Computed properties of TiTaInC (P-6m2)

TiTaInC was modelled from TiVInC (P-6m2) by replacing V by Ta.

The DFT code relaxed the cell in r2SCAN, with the DFT code's soft PAW datasets, plane waves to 500 eV, Gaussian smearing of 0.1 eV. A copy was also relaxed with PBEsol.

Computing times, on virtual CPUs of a shared AMD EPYC server
Method | k-points | One run
r2SCAN | 15×15×3 | 62 s on 1 CPU
PBEsol | 15×15×3 | 40 s on 1 CPU
r2SCAN+SOC | 15×15×3 | 2.2 min on 1 CPU
HSE06 | 12×12×3 | 42 s on 6 CPUs
PBEsol+DMFT (w2dynamics) | 16×16×4 | not given
One run is the wall time to compute the 8-atom cell from scratch, at fixed geometry with those k-points, plus any analysis of its bands, orbitals and charges, which differs between methods. DMFT's k-points and times are for primitive cells, which can have fewer atoms, and one run covers its bands and all the iterations of its loop.

The formation energy's elemental references include diamond-cubic C. The resistivity is only the part that phonons cause in a perfect, ordered crystal, by the Boltzmann equation with harmonic phonons and no thermal expansion. In tests, half of 74 compounds measured 1.1 to 2 times r2SCAN's value, or 1.2 to 2.1 times PBEsol's, in part from their defects. A quarter measured more, carbides often several times as much, and a few about a third less than was computed. Spin-orbit coupling is left out, and can matter with Ta: in tests with Ta, W, Re, Ir and Pt, leaving it out put the resistivity 4 to 36% low. The mean over directions is the inverse of the mean conductivity, and is near a polycrystal's value.

The crystal is hexagonal (P-6m2). Its primitive cell in fractional coordinates:
a, b, c = 3.117, 3.117, 14.401 Å; α, β, γ = 90°, 90°, 120°
C 0.6667 0.3333 0.2557
C 0.6667 0.3333 0.7443
Ti 0 0 0.3327
Ti 0 0 0.6673
Ta 0.3333 0.6667 0.1687
Ta 0.3333 0.6667 0.8313
In 0 0 0
In 0.3333 0.6667 0.5

At 0 K, r2SCAN finds no imaginary vibration in a supercell of 400 atoms.

Formation energy (eV/atom): r2SCAN gives −0.698, PBEsol gives −0.653
Volume per atom (Å³): r2SCAN gives 15.15, PBEsol gives 14.86
Resistivity from phonons at 300 K (mean over directions), in μΩ cm: r2SCAN gives 27.1, PBEsol gives 25.0
Bulk modulus (GPa): PBEsol gives 167

It has no band gap in r2SCAN, and the states at the Fermi level are mainly Ti d and Ta d. It has none in HSE06 either. Dynamical mean-field theory (PBEsol+DMFT in w2dynamics; U = 3.7 eV and J = 0.57 eV on Ti d) describes the paramagnet at 600 K. Such results depend on U and J. The paramagnet is a Fermi liquid. It has a mass enhancement of 1.1 and no large unscreened d moment.